Relaxed structures: PtPdV6Si4

A uniaxial stress strained PtPdV6Si4 along [010]. Positive strain is tensile. Indices refer to the conventional cell of the ordered crystal (Pm). The atoms and the rest of the lattice relaxed, so that the only stress is the imposed one.

PtPdV6Si4 (Pm), relaxed in HSE06:
{"group": "Pm", "cell": {"a": 5.229, "b": 4.044, "c": 7.549, "beta": 95.33}, "sites": [["Pd", "1a", 0.5657, 0, 0.5546], ["Pt", "1b", 0.3577, 0.5, 0.3035], ["Si", "1a", 0.2099, 0, 0.1297], ["Si", "1a", 0.685, 0, 0.8786], ["Si", "1b", 0.2849, 0.5, 0.6188], ["Si", "1b", 0.8182, 0.5, 0.3746], ["V", "1a", 0.0609, 0, 0.4404], ["V", "1a", 0.1491, 0, 0.7996], ["V", "1a", 0.706, 0, 0.2067], ["V", "1b", 0.3979, 0.5, 0.9526], ["V", "1b", 0.8502, 0.5, 0.7105], ["V", "1b", 0.9144, 0.5, 0.0304]]}

PtPdV6Si4 (Pm), -1% uniaxial strain along [010], relaxed in r2SCAN:
{"group": "Pm", "cell": {"a": 5.292, "b": 3.995, "c": 7.613, "beta": 94.47}, "sites": [["Pd", "1a", 0.5611, 0, 0.5535], ["Pt", "1b", 0.3498, 0.5, 0.3021], ["Si", "1a", 0.2095, 0, 0.1302], ["Si", "1a", 0.6918, 0, 0.8755], ["Si", "1b", 0.2908, 0.5, 0.6187], ["Si", "1b", 0.8039, 0.5, 0.3744], ["V", "1a", 0.0552, 0, 0.4456], ["V", "1a", 0.1583, 0, 0.8026], ["V", "1a", 0.7025, 0, 0.2016], ["V", "1b", 0.4044, 0.5, 0.9538], ["V", "1b", 0.8568, 0.5, 0.708], ["V", "1b", 0.916, 0.5, 0.034]]}

PtPdV6Si4 (Pm), -1% uniaxial strain along [010], relaxed in PBEsol:
{"group": "Pm", "cell": {"a": 5.221, "b": 3.993, "c": 7.59, "beta": 94.63}, "sites": [["Pd", "1a", 0.5615, 0, 0.5509], ["Pt", "1b", 0.3438, 0.5, 0.3031], ["Si", "1a", 0.2034, 0, 0.1302], ["Si", "1a", 0.6892, 0, 0.8745], ["Si", "1b", 0.2986, 0.5, 0.6224], ["Si", "1b", 0.8088, 0.5, 0.3708], ["V", "1a", 0.0554, 0, 0.4509], ["V", "1a", 0.1613, 0, 0.8021], ["V", "1a", 0.6992, 0, 0.2011], ["V", "1b", 0.4058, 0.5, 0.9567], ["V", "1b", 0.8572, 0.5, 0.7066], ["V", "1b", 0.9158, 0.5, 0.0306]]}

PtPdV6Si4 (Pm), -1% uniaxial strain along [010], relaxed in HSE06:
{"group": "Pm", "cell": {"a": 5.272, "b": 4.003, "c": 7.555, "beta": 94.94}, "sites": [["Pd", "1a", 0.5632, 0, 0.5535], ["Pt", "1b", 0.3581, 0.5, 0.3018], ["Si", "1a", 0.2104, 0, 0.1304], ["Si", "1a", 0.6881, 0, 0.8773], ["Si", "1b", 0.2844, 0.5, 0.6169], ["Si", "1b", 0.8121, 0.5, 0.3776], ["V", "1a", 0.0581, 0, 0.4403], ["V", "1a", 0.1513, 0, 0.8013], ["V", "1a", 0.7065, 0, 0.2053], ["V", "1b", 0.3987, 0.5, 0.9514], ["V", "1b", 0.8544, 0.5, 0.7115], ["V", "1b", 0.9146, 0.5, 0.0328]]}

PtPdV6Si4 (Pm), -2% uniaxial strain along [010], relaxed in r2SCAN:
{"group": "Pm", "cell": {"a": 5.338, "b": 3.955, "c": 7.624, "beta": 94.12}, "sites": [["Pd", "1a", 0.5596, 0, 0.5534], ["Pt", "1b", 0.3512, 0.5, 0.3011], ["Si", "1a", 0.2112, 0, 0.1308], ["Si", "1a", 0.6941, 0, 0.8746], ["Si", "1b", 0.2895, 0.5, 0.6171], ["Si", "1b", 0.7987, 0.5, 0.3762], ["V", "1a", 0.0527, 0, 0.446], ["V", "1a", 0.1593, 0, 0.8041], ["V", "1a", 0.7027, 0, 0.1999], ["V", "1b", 0.4048, 0.5, 0.9523], ["V", "1b", 0.8601, 0.5, 0.7078], ["V", "1b", 0.9161, 0.5, 0.0365]]}

PtPdV6Si4 (Pm), -2% uniaxial strain along [010], relaxed in PBEsol:
{"group": "Pm", "cell": {"a": 5.256, "b": 3.952, "c": 7.608, "beta": 94.27}, "sites": [["Pd", "1a", 0.5607, 0, 0.5503], ["Pt", "1b", 0.3449, 0.5, 0.3025], ["Si", "1a", 0.2049, 0, 0.1308], ["Si", "1a", 0.69, 0, 0.8735], ["Si", "1b", 0.2981, 0.5, 0.6213], ["Si", "1b", 0.805, 0.5, 0.372], ["V", "1a", 0.0542, 0, 0.4522], ["V", "1a", 0.1619, 0, 0.8037], ["V", "1a", 0.6998, 0, 0.1993], ["V", "1b", 0.4058, 0.5, 0.9558], ["V", "1b", 0.8597, 0.5, 0.7061], ["V", "1b", 0.915, 0.5, 0.0326]]}

PtPdV6Si4 (Pm), -2% uniaxial strain along [010], relaxed in HSE06:
{"group": "Pm", "cell": {"a": 5.321, "b": 3.962, "c": 7.56, "beta": 94.5}, "sites": [["Pd", "1a", 0.5612, 0, 0.553], ["Pt", "1b", 0.3588, 0.5, 0.3001], ["Si", "1a", 0.2116, 0, 0.1309], ["Si", "1a", 0.6913, 0, 0.8764], ["Si", "1b", 0.2833, 0.5, 0.6146], ["Si", "1b", 0.8057, 0.5, 0.3806], ["V", "1a", 0.055, 0, 0.4401], ["V", "1a", 0.1532, 0, 0.8026], ["V", "1a", 0.7071, 0, 0.2041], ["V", "1b", 0.3993, 0.5, 0.9494], ["V", "1b", 0.8586, 0.5, 0.7125], ["V", "1b", 0.9148, 0.5, 0.0357]]}

PtPdV6Si4 (Pm), -3% uniaxial strain along [010], relaxed in r2SCAN:
{"group": "Pm", "cell": {"a": 5.395, "b": 3.915, "c": 7.629, "beta": 93.64}, "sites": [["Pd", "1a", 0.5584, 0, 0.5542], ["Pt", "1b", 0.3528, 0.5, 0.2997], ["Si", "1a", 0.2139, 0, 0.1307], ["Si", "1a", 0.6974, 0, 0.8745], ["Si", "1b", 0.2873, 0.5, 0.6147], ["Si", "1b", 0.7927, 0.5, 0.3786], ["V", "1a", 0.0502, 0, 0.4456], ["V", "1a", 0.1593, 0, 0.8053], ["V", "1a", 0.7026, 0, 0.1987], ["V", "1b", 0.4049, 0.5, 0.9492], ["V", "1b", 0.8639, 0.5, 0.7078], ["V", "1b", 0.9165, 0.5, 0.0409]]}

PtPdV6Si4 (Pm), -3% uniaxial strain along [010], relaxed in PBEsol:
{"group": "Pm", "cell": {"a": 5.295, "b": 3.912, "c": 7.628, "beta": 93.89}, "sites": [["Pd", "1a", 0.5599, 0, 0.5499], ["Pt", "1b", 0.3462, 0.5, 0.302], ["Si", "1a", 0.2062, 0, 0.1313], ["Si", "1a", 0.6913, 0, 0.8725], ["Si", "1b", 0.2973, 0.5, 0.6202], ["Si", "1b", 0.801, 0.5, 0.3731], ["V", "1a", 0.0527, 0, 0.4535], ["V", "1a", 0.1626, 0, 0.8054], ["V", "1a", 0.7, 0, 0.1973], ["V", "1b", 0.406, 0.5, 0.9548], ["V", "1b", 0.8624, 0.5, 0.7053], ["V", "1b", 0.9145, 0.5, 0.0346]]}

PtPdV6Si4 (Pm), -3% uniaxial strain along [010], relaxed in HSE06:
{"group": "Pm", "cell": {"a": 5.379, "b": 3.922, "c": 7.558, "beta": 93.83}, "sites": [["Pd", "1a", 0.5595, 0, 0.5542], ["Pt", "1b", 0.3594, 0.5, 0.2979], ["Si", "1a", 0.2142, 0, 0.1304], ["Si", "1a", 0.6948, 0, 0.8764], ["Si", "1b", 0.2813, 0.5, 0.6119], ["Si", "1b", 0.7986, 0.5, 0.3837], ["V", "1a", 0.0522, 0, 0.4393], ["V", "1a", 0.1537, 0, 0.8035], ["V", "1a", 0.7082, 0, 0.2033], ["V", "1b", 0.3998, 0.5, 0.9453], ["V", "1b", 0.8626, 0.5, 0.7136], ["V", "1b", 0.9157, 0.5, 0.0404]]}

PtPdV6Si4 (Pm), -3% uniaxial strain along [010], other dimensions held, relaxed in r2SCAN:
{"group": "Pm", "cell": {"a": 5.252, "b": 3.915, "c": 7.6, "beta": 94.83}, "sites": [["Pd", "1a", 0.5618, 0, 0.5509], ["Pt", "1b", 0.3478, 0.5, 0.3036], ["Si", "1a", 0.2066, 0, 0.1306], ["Si", "1a", 0.6894, 0, 0.873], ["Si", "1b", 0.2949, 0.5, 0.6214], ["Si", "1b", 0.8041, 0.5, 0.3732], ["V", "1a", 0.0555, 0, 0.4487], ["V", "1a", 0.1592, 0, 0.8041], ["V", "1a", 0.7001, 0, 0.1983], ["V", "1b", 0.4068, 0.5, 0.9573], ["V", "1b", 0.858, 0.5, 0.7058], ["V", "1b", 0.9158, 0.5, 0.0329]]}

PtPdV6Si4 (Pm), -3% uniaxial strain along [010], other dimensions held, relaxed in PBEsol:
{"group": "Pm", "cell": {"a": 5.189, "b": 3.912, "c": 7.573, "beta": 95.0}, "sites": [["Pd", "1a", 0.5622, 0, 0.5484], ["Pt", "1b", 0.3428, 0.5, 0.3042], ["Si", "1a", 0.2006, 0, 0.1309], ["Si", "1a", 0.6876, 0, 0.872], ["Si", "1b", 0.3019, 0.5, 0.6246], ["Si", "1b", 0.8087, 0.5, 0.37], ["V", "1a", 0.0557, 0, 0.4538], ["V", "1a", 0.162, 0, 0.8039], ["V", "1a", 0.6965, 0, 0.1976], ["V", "1b", 0.4078, 0.5, 0.9594], ["V", "1b", 0.8588, 0.5, 0.7048], ["V", "1b", 0.9154, 0.5, 0.0304]]}

PtPdV6Si4 (Pm), -3% uniaxial strain along [010], other dimensions held, relaxed in HSE06:
{"group": "Pm", "cell": {"a": 5.23, "b": 3.922, "c": 7.548, "beta": 95.31}, "sites": [["Pd", "1a", 0.564, 0, 0.5513], ["Pt", "1b", 0.3558, 0.5, 0.3034], ["Si", "1a", 0.2078, 0, 0.1306], ["Si", "1a", 0.6852, 0, 0.875], ["Si", "1b", 0.2882, 0.5, 0.6196], ["Si", "1b", 0.8116, 0.5, 0.3767], ["V", "1a", 0.0586, 0, 0.4431], ["V", "1a", 0.1522, 0, 0.8021], ["V", "1a", 0.7049, 0, 0.202], ["V", "1b", 0.4016, 0.5, 0.9554], ["V", "1b", 0.8552, 0.5, 0.7095], ["V", "1b", 0.9149, 0.5, 0.0311]]}
